Computed properties of Al2InGaN2As2 (Cmm2)

This crystal was modelled from In3GaN2As2 (Cmm2; itself made from GaAl3N4 by substitution) by replacing 66.7% of the In by Al in an ordered pattern.

The geometry is from PBE (Quantum ESPRESSO, 50 Ry cutoff) under symmetry constraints. Values from the machine-learned potential MACE-MPA-0 follow a separate relaxation.

Computing times, on virtual CPUs of a shared server
Method | k-points | One run
PBE (Quantum ESPRESSO) | 7×7×7 | 1.8 min on 6 CPUs
r2SCAN+rVV10 (VASP) | 7×7×7 | not given
MACE-MPA-0 | n/a | under 1 s on 1 CPU
One run is the wall time to compute the 8-atom cell from scratch, at fixed geometry with those k-points, plus any analysis of its bands, orbitals and charges, which differs between methods.

The cell's proportions changed by 22% as it relaxed. The density of states is a broadened average over interpolated bands, and can be 20% or more from the value at the Fermi level itself.

The crystal is orthorhombic (Cmm2). Its primitive cell in POSCAR format:
Al2InGaN2As2
1.0
3.9086 -3.3158 0
3.9086 3.3158 0
0 0 5.4459
N Ga As Al In
2 1 2 2 1
Direct
0.2303 0.2303 0.7372
0.7697 0.7697 0.7372
0 0 0.9191
0.2424 0.7576 0.2846
0.7576 0.2424 0.2846
0.5 0 0.5611
0 0.5 0.5611
0.5 0.5 0.9151

Property | Method and value
Formation energy (eV/atom) | PBE gives −0.267, MACE-MPA-0 gives −0.379
Volume per atom (Å³) | PBE gives 17.65, MACE-MPA-0 gives 17.28
Bulk modulus (GPa) | MACE-MPA-0 gives 89
Density of states within 0.4 eV of E_F (states/eV per atom) | PBE gives 0.23

It has no band gap in PBE.

At 0 K, MACE-MPA-0 finds it unstable, with imaginary vibration in a supercell of 64 atoms (down to 63i cm⁻¹).